Rb3TaNb2O9 (Cm)

This crystal was built from K3TaNb2O9 (Cm; itself made from KNbO3 by substitution) by replacing K by Rb.

VASP relaxed the cell in PBEsol, with PBE PAW potentials (O, Rb_sv, Nb_sv, Ta_pv), a 520 eV cutoff, Gaussian smearing of 0.02 eV. That geometry also served for the hybrid HSE06@PBE (GPAW). A copy was also relaxed with the machine-learned potential SevenNet-0.

Computing times, on virtual CPUs of a shared server
Method | k-points | One run
PBEsol (VASP) | 5×5×7 | not given
r2SCAN (Quantum ESPRESSO) | 5×5×7 | 20 min on 16 CPUs
HSE06@PBE (GPAW) | 3×3×4 | not given
SevenNet-0 | n/a | under 1 s on 1 CPU
One run is the wall time to compute the 15-atom cell from scratch, at fixed geometry with those k-points, plus any analysis of its bands, orbitals and charges, which differs between methods.

A machine-learned potential finds that this structure, once disturbed, distorts and gains at least 37 meV per atom.

{"space_group": "Cm (No. 8)", "abc_angstrom": [5.734, 17.174, 4.052], "angles": [90, 90.13, 90], "sites": [["O", "4b", 0.2797, 0.0825, 0.4733], ["O", "2a", 0.5275, 0, 0.9707], ["O", "4b", 0.2809, 0.2515, 0.4726], ["O", "4b", 0.0267, 0.1665, 0.9652], ["O", "4b", 0.2792, 0.416, 0.4733], ["Rb", "2a", 0.018, 0, 0.9828], ["Rb", "4b", 0.0157, 0.333, 0.9839], ["Nb", "4b", 0.0024, 0.1663, 0.5008], ["Ta", "2a", 0.505, 0, 0.4888]]}

Ta has 6 O at 1.92 to 2.13 Å; Nb has 6 O at 1.89 to 2.18 Å.

Property | PBEsol | HSE06@PBE | SevenNet-0
Band gap (eV) | 2.29 | 4.14 | n/a
Formation energy (eV/atom) | −2.613 | n/a | −2.467
Volume per atom (Å³) | 13.30 | n/a | 14.14
Harmonic-mean electron mass (m_e) | 0.699 | n/a | n/a

In PBEsol the gap is indirect; the valence edge is mainly O p; the conduction edge is mainly Nb d and Ta d.

At 0 K, SevenNet-0 finds almost no stiffness against one strain.